Relaxed structures: BaLaCuTe3

The amount of Se in BaLaCuTe3 was varied, by putting it in place of one Te atom (site 2 of 3) in cells of 48 and 24 atoms. In each cell the atoms and the lattice relaxed.

BaLaCuTe3 (Pnma), relaxed in HSE06:
{"group": "Pnma", "cell": {"a": 11.975, "b": 4.549, "c": 14.935}, "sites": [["Ba", "4c", 0.2214, 0.25, 0.999], ["Cu", "4c", 0.2363, 0.75, 0.2203], ["La", "4c", 0.0188, 0.75, 0.7402], ["Te", "4c", 0.0518, 0.75, 0.1177], ["Te", "4c", 0.0957, 0.25, 0.6043], ["Te", "4c", 0.2364, 0.25, 0.3228]]}

BaLaCuTe3 (Pnma), relaxed in PBEsol:
{"group": "Pnma", "cell": {"a": 11.814, "b": 4.469, "c": 14.581}, "sites": [["Ba", "4c", 0.222, 0.25, 0.9969], ["Cu", "4c", 0.239, 0.75, 0.2179], ["La", "4c", 0.0164, 0.75, 0.739], ["Te", "4c", 0.0543, 0.75, 0.1159], ["Te", "4c", 0.0937, 0.25, 0.5998], ["Te", "4c", 0.239, 0.25, 0.3202]]}

BaLaCuTe3 (Pnma), relaxed in r2SCAN:
{"group": "Pnma", "cell": {"a": 12.011, "b": 4.547, "c": 14.925}, "sites": [["Ba", "4c", 0.2224, 0.25, 0.9974], ["Cu", "4c", 0.2376, 0.75, 0.218], ["La", "4c", 0.017, 0.75, 0.74], ["Te", "4c", 0.0543, 0.75, 0.1174], ["Te", "4c", 0.0952, 0.25, 0.6035], ["Te", "4c", 0.238, 0.25, 0.3201]]}

Se substituting for Te (site 2 of 3) in BaLaCuTe3 (Pnma), 4.17% Se, relaxed in HSE06:
48
Lattice="0 -9.0822 0 11.8879 0 0.0281 0.0348 4.5411 14.9156" pbc="T T T"
Ba 9.175 -5.716 0.134
Ba 9.175 -1.096 0.134
Te 4.887 -5.671 1.545
Te 4.887 -1.141 1.545
Te 0.643 -5.669 1.722
Te 0.643 -1.143 1.722
Se 8.809 -7.947 2.735
Te 8.79 -3.406 2.686
Cu 2.854 -5.68 3.269
Cu 2.854 -1.132 3.269
La 5.874 -7.947 3.551
La 5.759 -3.406 3.601
La 11.632 1.135 3.83
La 11.71 -3.406 3.885
Cu 8.789 -5.775 4.175
Cu 8.789 -1.037 4.175
Te 2.844 -3.406 4.81
Te 2.857 1.135 4.759
Te 6.599 -5.69 5.714
Te 6.599 -1.121 5.714
Te 10.797 -5.691 5.907
Te 10.797 -1.121 5.907
Ba 3.286 -5.689 7.43
Ba 3.286 -1.123 7.43
Ba 8.619 -3.406 7.484
Ba 8.621 1.135 7.514
Te 1.109 -3.406 9.032
Te 1.11 1.135 9.034
Te 5.33 -3.406 9.205
Te 5.328 1.135 9.21
Te 9.084 -5.668 10.116
Te 9.084 -1.143 10.116
Cu 3.133 -3.406 10.743
Cu 3.131 1.135 10.753
La 0.208 -5.68 11.087
La 0.208 -1.132 11.087
La 6.169 -1.131 11.338
La 6.169 3.402 11.338
Cu 9.081 -3.406 11.668
Cu 9.084 1.135 11.653
Te 3.137 -1.139 12.284
Te 3.137 3.409 12.284
Te 11.256 -3.406 13.236
Te 11.24 1.135 13.24
Te 7.057 -3.406 13.39
Te 7.076 1.135 13.385
Ba 2.723 -3.406 14.91
Ba 2.718 1.135 14.891

Se substituting for Te (site 2 of 3) in BaLaCuTe3 (Pnma), 4.17% Se, relaxed in PBEsol:
48
Lattice="0 -8.9173 0 11.7292 0 0.0317 0.0396 4.4587 14.5718" pbc="T T T"
Ba 9.035 -5.617 0.176
Ba 9.035 -1.071 0.176
Te 4.842 -5.567 1.45
Te 4.842 -1.121 1.45
Te 0.667 -5.563 1.649
Te 0.667 -1.125 1.649
Se 8.724 -7.803 2.712
Te 8.705 -3.344 2.674
Cu 2.841 -5.565 3.159
Cu 2.841 -1.123 3.159
La 5.824 -7.803 3.458
La 5.709 -3.344 3.505
La 11.586 -3.344 3.812
La 11.51 1.115 3.756
Cu 8.703 -5.675 4.108
Cu 8.703 -1.013 4.108
Te 2.852 1.115 4.609
Te 2.839 -3.344 4.668
Te 6.541 -5.588 5.613
Te 6.541 -1.1 5.613
Te 10.678 -5.59 5.832
Te 10.678 -1.098 5.832
Ba 3.232 -5.586 7.233
Ba 3.232 -1.102 7.233
Ba 8.519 -3.344 7.34
Ba 8.519 1.115 7.37
Te 1.073 -3.344 8.769
Te 1.075 1.115 8.77
Te 5.234 -3.344 8.963
Te 5.231 1.115 8.969
Te 8.94 -5.564 9.918
Te 8.94 -1.124 9.918
Cu 3.067 -3.344 10.465
Cu 3.065 1.115 10.475
La 0.181 -5.578 10.826
La 0.181 -1.11 10.826
La 6.066 -1.11 11.09
La 6.066 3.339 11.09
Cu 8.934 -3.344 11.433
Cu 8.938 1.115 11.412
Te 3.072 -1.119 11.964
Te 3.072 3.348 11.964
Te 11.077 -3.344 12.97
Te 11.055 1.115 12.979
Te 6.941 -3.344 13.142
Te 6.969 1.115 13.139
Ba 2.707 -3.344 14.537
Ba 2.705 1.115 14.517

Se substituting for Te (site 2 of 3) in BaLaCuTe3 (Pnma), 4.17% Se, relaxed in r2SCAN:
48
Lattice="0 -9.0782 0 11.9257 0 0.026 0.0323 4.5391 14.9071" pbc="T T T"
Ba 9.192 -5.714 0.158
Ba 9.192 -1.095 0.158
Te 4.905 -5.669 1.537
Te 4.905 -1.139 1.537
Te 0.675 -5.667 1.716
Te 0.675 -1.142 1.716
Te 8.836 -3.404 2.723
Se 8.853 -7.943 2.769
Cu 2.875 -5.677 3.234
Cu 2.875 -1.132 3.234
La 5.912 -7.943 3.549
La 5.798 -3.404 3.596
La 11.688 1.135 3.828
La 11.767 -3.404 3.881
Cu 8.831 -5.783 4.204
Cu 8.831 -1.025 4.204
Te 2.883 1.135 4.715
Te 2.871 -3.404 4.766
Te 6.651 -5.689 5.714
Te 6.651 -1.12 5.714
Te 10.837 -5.689 5.91
Te 10.837 -1.119 5.91
Ba 3.28 -5.686 7.402
Ba 3.28 -1.123 7.402
Ba 8.661 -3.404 7.502
Ba 8.662 1.135 7.532
Te 1.105 -3.404 9.016
Te 1.106 1.135 9.019
Te 5.315 -3.404 9.193
Te 5.313 1.135 9.198
Te 9.092 -5.666 10.15
Te 9.092 -1.143 10.15
Cu 3.127 -3.404 10.703
Cu 3.125 1.135 10.713
La 0.186 -5.678 11.078
La 0.186 -1.131 11.078
La 6.165 -1.131 11.333
La 6.165 3.401 11.333
Cu 9.093 -3.404 11.692
Cu 9.096 1.135 11.677
Te 3.127 -1.138 12.235
Te 3.127 3.408 12.235
Te 11.259 -3.404 13.231
Te 11.244 1.135 13.236
Te 7.072 -3.404 13.39
Te 7.092 1.135 13.385
Ba 2.743 -3.404 14.878
Ba 2.739 1.135 14.86

Se substituting for Te (site 2 of 3) in BaLaCuTe3 (Pnma), 8.33% Se, relaxed in HSE06:
24
Lattice="0 -4.538 0 -11.7762 0 -0.0578 -0.0716 0 -14.898" pbc="T T T"
Ba -2.882 -1.135 -14.696
Te -6.882 -1.135 -13.401
Te -11.154 -1.135 -13.293
Se -3.076 -3.404 -12.194
Cu -8.963 -1.135 -11.709
La -5.966 -3.404 -11.358
La -0.263 -3.404 -11.149
Cu -3.089 -1.135 -10.764
Te -8.971 -3.404 -10.212
Te -5.246 -1.135 -9.211
Te -1.064 -1.135 -9.067
Ba -8.658 -1.135 -7.548
Ba -3.217 -3.404 -7.435
Te -10.806 -3.404 -5.9
Te -6.591 -3.404 -5.782
Te -2.86 -1.135 -4.84
Cu -8.76 -3.404 -4.217
La -11.683 -1.135 -3.816
La -5.761 -1.135 -3.644
Cu -2.866 -3.404 -3.28
Te -8.755 -1.135 -2.671
Te -4.897 -3.404 -1.571
Te -0.76 -3.404 -1.642
Ba -9.003 -3.404 -0.07

Se substituting for Te (site 2 of 3) in BaLaCuTe3 (Pnma), 8.33% Se, relaxed in PBEsol:
24
Lattice="0 -4.4532 0 -11.6235 0 -0.0533 -0.0666 0 -14.5641" pbc="T T T"
Ba -2.843 -1.113 -14.318
Te -6.79 -1.113 -13.157
Te -10.986 -1.113 -13.024
Se -3.015 -3.34 -11.875
Cu -8.83 -1.113 -11.48
La -5.874 -3.34 -11.115
La -0.237 -3.34 -10.886
Cu -3.028 -1.113 -10.505
Te -8.833 -3.34 -10.013
Te -5.159 -1.113 -8.976
Te -1.037 -1.113 -8.807
Ba -8.552 -1.113 -7.403
Ba -3.171 -3.34 -7.246
Te -10.68 -3.34 -5.816
Te -6.524 -3.34 -5.681
Te -2.835 -1.113 -4.705
Cu -8.663 -3.34 -4.147
La -11.545 -1.113 -3.73
La -5.694 -1.113 -3.55
Cu -2.842 -3.34 -3.19
Te -8.654 -1.113 -2.645
Te -0.776 -3.34 -1.565
Te -4.829 -3.34 -1.479
Ba -8.885 -3.34 -0.098

Se substituting for Te (site 2 of 3) in BaLaCuTe3 (Pnma), 8.33% Se, relaxed in r2SCAN:
24
Lattice="0 -4.5358 0 -11.814 0 -0.0479 -0.0594 0 -14.8951" pbc="T T T"
Ba -2.888 -1.134 -14.665
Te -6.897 -1.134 -13.393
Te -11.151 -1.134 -13.286
Se -3.064 -3.402 -12.155
Cu -8.973 -1.134 -11.729
La -5.958 -3.402 -11.347
La -0.238 -3.402 -11.149
Cu -3.076 -1.134 -10.727
Te -8.977 -3.402 -10.241
Te -5.221 -1.134 -9.198
Te -1.051 -1.134 -9.058
Ba -8.699 -1.134 -7.563
Ba -3.198 -3.402 -7.408
Te -10.843 -3.402 -5.899
Te -6.639 -3.402 -5.783
Te -2.883 -1.134 -4.796
Cu -8.797 -3.402 -4.24
La -11.734 -1.134 -3.806
La -5.795 -1.134 -3.64
Cu -2.885 -3.402 -3.248
Te -8.795 -1.134 -2.703
Te -4.909 -3.402 -1.561
Te -0.788 -3.402 -1.636
Ba -9.02 -3.402 -0.084
